Relaxed structures: TaNbRh4Al6

In TaNbRh4Al6, every Rh atom was replaced by Co, Ni, Ir or Pt. Each began in the structure of TaNbRh4Al6, and the atoms and the lattice relaxed within its symmetry.

TaNbRh4Al6 (I4/mmm), relaxed in LDA (VASP):
{"group": "I4/mmm", "cell": {"a": 4.13, "c": 19.645}, "sites": [["Al", "4d", 0, 0.5, 0.25], ["Al", "8g", 0, 0.5, 0.098], ["Nb", "2b", 0, 0, 0.5], ["Rh", "4e", 0, 0, 0.1736], ["Rh", "4e", 0, 0, 0.3267], ["Ta", "2a", 0, 0, 0]]}

TaNbRh4Al6 (I4/mmm), relaxed in optPBE-vdW (VASP):
{"group": "I4/mmm", "cell": {"a": 4.197, "c": 20.006}, "sites": [["Al", "4d", 0, 0.5, 0.25], ["Al", "8g", 0, 0.5, 0.0979], ["Nb", "2b", 0, 0, 0.5], ["Rh", "4e", 0, 0, 0.1736], ["Rh", "4e", 0, 0, 0.3268], ["Ta", "2a", 0, 0, 0]]}

TaNbRh4Al6 (I4/mmm), relaxed in r2SCAN+rVV10 (our DFT code):
{"group": "I4/mmm", "cell": {"a": 4.156, "c": 19.771}, "sites": [["Al", "4d", 0, 0.5, 0.25], ["Al", "8g", 0, 0.5, 0.0984], ["Nb", "2b", 0, 0, 0.5], ["Rh", "4e", 0, 0, 0.1738], ["Rh", "4e", 0, 0, 0.3264], ["Ta", "2a", 0, 0, 0]]}

TaNbRh4Al6 (I4/mmm), relaxed in HISS (our DFT code):
{"group": "I4/mmm", "cell": {"a": 4.143, "c": 19.709}, "sites": [["Al", "4d", 0, 0.5, 0.25], ["Al", "8g", 0, 0.5, 0.0986], ["Nb", "2b", 0, 0, 0.5], ["Rh", "4e", 0, 0, 0.1741], ["Rh", "4e", 0, 0, 0.326], ["Ta", "2a", 0, 0, 0]]}

TaNbRh4Al6 (I4/mmm), relaxed in rev-vdW-DF2 (CP2K):
{"group": "I4/mmm", "cell": {"a": 4.181, "c": 19.961}, "sites": [["Al", "4d", 0, 0.5, 0.25], ["Al", "8g", 0, 0.5, 0.0978], ["Nb", "2b", 0, 0, 0.5], ["Rh", "4e", 0, 0, 0.1735], ["Rh", "4e", 0, 0, 0.3267], ["Ta", "2a", 0, 0, 0]]}

TaNbCo4Al6 (I4/mmm), relaxed in PBEsol (our DFT code):
{"group": "I4/mmm", "cell": {"a": 4.001, "c": 19.361}, "sites": [["Al", "4d", 0, 0.5, 0.25], ["Al", "8g", 0, 0.5, 0.1044], ["Co", "4e", 0, 0, 0.1765], ["Co", "4e", 0, 0, 0.3236], ["Nb", "2b", 0, 0, 0.5], ["Ta", "2a", 0, 0, 0]]}

TaNbCo4Al6 (I4/mmm), relaxed in optPBE-vdW (VASP):
{"group": "I4/mmm", "cell": {"a": 4.046, "c": 19.579}, "sites": [["Al", "4d", 0, 0.5, 0.25], ["Al", "8g", 0, 0.5, 0.1043], ["Co", "4e", 0, 0, 0.1764], ["Co", "4e", 0, 0, 0.3238], ["Nb", "2b", 0, 0, 0.5], ["Ta", "2a", 0, 0, 0]]}

TaNbCo4Al6 (I4/mmm), relaxed in r2SCAN+rVV10 (our DFT code):
{"group": "I4/mmm", "cell": {"a": 4.0, "c": 19.374}, "sites": [["Al", "4d", 0, 0.5, 0.25], ["Al", "8g", 0, 0.5, 0.1047], ["Co", "4e", 0, 0, 0.1767], ["Co", "4e", 0, 0, 0.3234], ["Nb", "2b", 0, 0, 0.5], ["Ta", "2a", 0, 0, 0]]}

TaNbCo4Al6 (I4/mmm), relaxed in HSE06 (our DFT code):
{"group": "I4/mmm", "cell": {"a": 3.991, "c": 19.378}, "sites": [["Al", "4d", 0, 0.5, 0.25], ["Al", "8g", 0, 0.5, 0.1046], ["Co", "4e", 0, 0, 0.177], ["Co", "4e", 0, 0, 0.3231], ["Nb", "2b", 0, 0, 0.5], ["Ta", "2a", 0, 0, 0]]}

TaNbCo4Al6 (I4/mmm), relaxed in HISS (our DFT code):
{"group": "I4/mmm", "cell": {"a": 3.973, "c": 19.302}, "sites": [["Al", "4d", 0, 0.5, 0.25], ["Al", "8g", 0, 0.5, 0.1051], ["Co", "4e", 0, 0, 0.1772], ["Co", "4e", 0, 0, 0.3229], ["Nb", "2b", 0, 0, 0.5], ["Ta", "2a", 0, 0, 0]]}

TaNbNi4Al6 (I4/mmm), relaxed in PBEsol (our DFT code):
{"group": "I4/mmm", "cell": {"a": 4.029, "c": 19.552}, "sites": [["Al", "4d", 0, 0.5, 0.25], ["Al", "8g", 0, 0.5, 0.1033], ["Nb", "2b", 0, 0, 0.5], ["Ni", "4e", 0, 0, 0.1759], ["Ni", "4e", 0, 0, 0.3243], ["Ta", "2a", 0, 0, 0]]}

TaNbNi4Al6 (I4/mmm), relaxed in optPBE-vdW (VASP):
{"group": "I4/mmm", "cell": {"a": 4.075, "c": 19.8}, "sites": [["Al", "4d", 0, 0.5, 0.25], ["Al", "8g", 0, 0.5, 0.1031], ["Nb", "2b", 0, 0, 0.5], ["Ni", "4e", 0, 0, 0.1758], ["Ni", "4e", 0, 0, 0.3245], ["Ta", "2a", 0, 0, 0]]}

TaNbNi4Al6 (I4/mmm), relaxed in r2SCAN+rVV10 (our DFT code):
{"group": "I4/mmm", "cell": {"a": 4.033, "c": 19.516}, "sites": [["Al", "4d", 0, 0.5, 0.25], ["Al", "8g", 0, 0.5, 0.1039], ["Nb", "2b", 0, 0, 0.5], ["Ni", "4e", 0, 0, 0.1761], ["Ni", "4e", 0, 0, 0.3241], ["Ta", "2a", 0, 0, 0]]}

TaNbNi4Al6 (I4/mmm), relaxed in HSE06 (our DFT code):
{"group": "I4/mmm", "cell": {"a": 4.037, "c": 19.59}, "sites": [["Al", "4d", 0, 0.5, 0.25], ["Al", "8g", 0, 0.5, 0.1038], ["Nb", "2b", 0, 0, 0.5], ["Ni", "4e", 0, 0, 0.1756], ["Ni", "4e", 0, 0, 0.3246], ["Ta", "2a", 0, 0, 0]]}

TaNbNi4Al6 (I4/mmm), relaxed in HISS (our DFT code):
{"group": "I4/mmm", "cell": {"a": 4.028, "c": 19.487}, "sites": [["Al", "4d", 0, 0.5, 0.25], ["Al", "8g", 0, 0.5, 0.1041], ["Nb", "2b", 0, 0, 0.5], ["Ni", "4e", 0, 0, 0.1756], ["Ni", "4e", 0, 0, 0.3246], ["Ta", "2a", 0, 0, 0]]}

TaNbIr4Al6 (I4/mmm), relaxed in PBEsol (our DFT code):
{"group": "I4/mmm", "cell": {"a": 4.154, "c": 19.964}, "sites": [["Al", "4d", 0, 0.5, 0.25], ["Al", "8g", 0, 0.5, 0.0968], ["Ir", "4e", 0, 0, 0.173], ["Ir", "4e", 0, 0, 0.3273], ["Nb", "2b", 0, 0, 0.5], ["Ta", "2a", 0, 0, 0]]}

TaNbIr4Al6 (I4/mmm), relaxed in optPBE-vdW (VASP):
{"group": "I4/mmm", "cell": {"a": 4.202, "c": 20.194}, "sites": [["Al", "4d", 0, 0.5, 0.25], ["Al", "8g", 0, 0.5, 0.0968], ["Ir", "4e", 0, 0, 0.1729], ["Ir", "4e", 0, 0, 0.3275], ["Nb", "2b", 0, 0, 0.5], ["Ta", "2a", 0, 0, 0]]}

TaNbIr4Al6 (I4/mmm), relaxed in r2SCAN+rVV10 (our DFT code):
{"group": "I4/mmm", "cell": {"a": 4.156, "c": 19.966}, "sites": [["Al", "4d", 0, 0.5, 0.25], ["Al", "8g", 0, 0.5, 0.0973], ["Ir", "4e", 0, 0, 0.1732], ["Ir", "4e", 0, 0, 0.327], ["Nb", "2b", 0, 0, 0.5], ["Ta", "2a", 0, 0, 0]]}

TaNbIr4Al6 (I4/mmm), relaxed in HSE06 (our DFT code):
{"group": "I4/mmm", "cell": {"a": 4.153, "c": 19.991}, "sites": [["Al", "4d", 0, 0.5, 0.25], ["Al", "8g", 0, 0.5, 0.0975], ["Ir", "4e", 0, 0, 0.1734], ["Ir", "4e", 0, 0, 0.3267], ["Nb", "2b", 0, 0, 0.5], ["Ta", "2a", 0, 0, 0]]}

TaNbIr4Al6 (I4/mmm), relaxed in HISS (our DFT code):
{"group": "I4/mmm", "cell": {"a": 4.139, "c": 19.935}, "sites": [["Al", "4d", 0, 0.5, 0.25], ["Al", "8g", 0, 0.5, 0.0978], ["Ir", "4e", 0, 0, 0.1736], ["Ir", "4e", 0, 0, 0.3264], ["Nb", "2b", 0, 0, 0.5], ["Ta", "2a", 0, 0, 0]]}

TaNbPt4Al6 (I4/mmm), relaxed in PBEsol (our DFT code):
{"group": "I4/mmm", "cell": {"a": 4.031, "c": 22.268}, "sites": [["Al", "4d", 0, 0.5, 0.25], ["Al", "8g", 0, 0.5, 0.0914], ["Nb", "2b", 0, 0, 0.5], ["Pt", "4e", 0, 0, 0.1788], ["Pt", "4e", 0, 0, 0.3382], ["Ta", "2a", 0, 0, 0]]}

TaNbPt4Al6 (I4/mmm), relaxed in LDA (VASP):
{"group": "I4/mmm", "cell": {"a": 4.008, "c": 22.216}, "sites": [["Al", "4d", 0, 0.5, 0.25], ["Al", "8g", 0, 0.5, 0.0913], ["Nb", "2b", 0, 0, 0.5], ["Pt", "4e", 0, 0, 0.1792], ["Pt", "4e", 0, 0, 0.3388], ["Ta", "2a", 0, 0, 0]]}

TaNbPt4Al6 (I4/mmm), relaxed in optPBE-vdW (VASP):
{"group": "I4/mmm", "cell": {"a": 4.071, "c": 22.833}, "sites": [["Al", "4d", 0, 0.5, 0.25], ["Al", "8g", 0, 0.5, 0.0906], ["Nb", "2b", 0, 0, 0.5], ["Pt", "4e", 0, 0, 0.1819], ["Pt", "4e", 0, 0, 0.3423], ["Ta", "2a", 0, 0, 0]]}

TaNbPt4Al6 (I4/mmm), relaxed in r2SCAN+rVV10 (our DFT code):
{"group": "I4/mmm", "cell": {"a": 4.038, "c": 22.26}, "sites": [["Al", "4d", 0, 0.5, 0.25], ["Al", "8g", 0, 0.5, 0.0919], ["Nb", "2b", 0, 0, 0.5], ["Pt", "4e", 0, 0, 0.1791], ["Pt", "4e", 0, 0, 0.3383], ["Ta", "2a", 0, 0, 0]]}

TaNbPt4Al6 (I4/mmm), relaxed in HSE06 (our DFT code):
{"group": "I4/mmm", "cell": {"a": 4.04, "c": 22.371}, "sites": [["Al", "4d", 0, 0.5, 0.25], ["Al", "8g", 0, 0.5, 0.0919], ["Nb", "2b", 0, 0, 0.5], ["Pt", "4e", 0, 0, 0.18], ["Pt", "4e", 0, 0, 0.3394], ["Ta", "2a", 0, 0, 0]]}

TaNbPt4Al6 (I4/mmm), relaxed in HISS (our DFT code):
{"group": "I4/mmm", "cell": {"a": 4.042, "c": 22.127}, "sites": [["Al", "4d", 0, 0.5, 0.25], ["Al", "8g", 0, 0.5, 0.092], ["Nb", "2b", 0, 0, 0.5], ["Pt", "4e", 0, 0, 0.1787], ["Pt", "4e", 0, 0, 0.3379], ["Ta", "2a", 0, 0, 0]]}

TaNbPt4Al6 (I4/mmm), relaxed in rev-vdW-DF2 (CP2K):
{"group": "I4/mmm", "cell": {"a": 4.044, "c": 22.659}, "sites": [["Al", "4d", 0, 0.5, 0.25], ["Al", "8g", 0, 0.5, 0.0911], ["Nb", "2b", 0, 0, 0.5], ["Pt", "4e", 0, 0, 0.1803], ["Pt", "4e", 0, 0, 0.3401], ["Ta", "2a", 0, 0, 0]]}

TaNbCo4Al6 (I4/mmm), held on the lattice of TaNbRh4Al6, spin-polarized, relaxed in r2SCAN (our DFT code):
{"group": "I4/mmm", "cell": {"a": 4.164, "c": 19.821}, "sites": [["Al", "4d", 0, 0.5, 0.25], ["Al", "8g", 0, 0.5, 0.1064], ["Co", "4e", 0, 0, 0.1767], ["Co", "4e", 0, 0, 0.3234], ["Nb", "2b", 0, 0, 0.5], ["Ta", "2a", 0, 0, 0]]}

TaNbCo4Al6 (I4/mmm), held on the lattice of TaNbRh4Al6, spin-polarized, relaxed in PBEsol (our DFT code):
{"group": "I4/mmm", "cell": {"a": 4.151, "c": 19.773}, "sites": [["Al", "4d", 0, 0.5, 0.25], ["Al", "8g", 0, 0.5, 0.1051], ["Co", "4e", 0, 0, 0.1768], ["Co", "4e", 0, 0, 0.3234], ["Nb", "2b", 0, 0, 0.5], ["Ta", "2a", 0, 0, 0]]}

TaNbCo4Al6 (I4/mmm), held on the lattice of TaNbRh4Al6, spin-polarized, relaxed in optPBE-vdW (VASP):
{"group": "I4/mmm", "cell": {"a": 4.197, "c": 20.006}, "sites": [["Al", "4d", 0, 0.5, 0.25], ["Al", "8g", 0, 0.5, 0.105], ["Co", "4e", 0, 0, 0.1767], ["Co", "4e", 0, 0, 0.3236], ["Nb", "2b", 0, 0, 0.5], ["Ta", "2a", 0, 0, 0]]}

TaNbCo4Al6 (I4/mmm), held on the lattice of TaNbRh4Al6, spin-polarized, relaxed in r2SCAN+rVV10 (our DFT code):
{"group": "I4/mmm", "cell": {"a": 4.156, "c": 19.771}, "sites": [["Al", "4d", 0, 0.5, 0.25], ["Al", "8g", 0, 0.5, 0.1063], ["Co", "4e", 0, 0, 0.1767], ["Co", "4e", 0, 0, 0.3234], ["Nb", "2b", 0, 0, 0.5], ["Ta", "2a", 0, 0, 0]]}

TaNbCo4Al6 (I4/mmm), held on the lattice of TaNbRh4Al6, spin-polarized, relaxed in HSE06 (our DFT code) (doubtful):
{"group": "I4/mmm", "cell": {"a": 4.155, "c": 19.765}, "sites": [["Al", "4d", 0, 0.5, 0.25], ["Al", "8g", 0, 0.5, 0.1053], ["Co", "4e", 0, 0, 0.1747], ["Co", "4e", 0, 0, 0.3255], ["Nb", "2b", 0, 0, 0.5], ["Ta", "2a", 0, 0, 0]]}
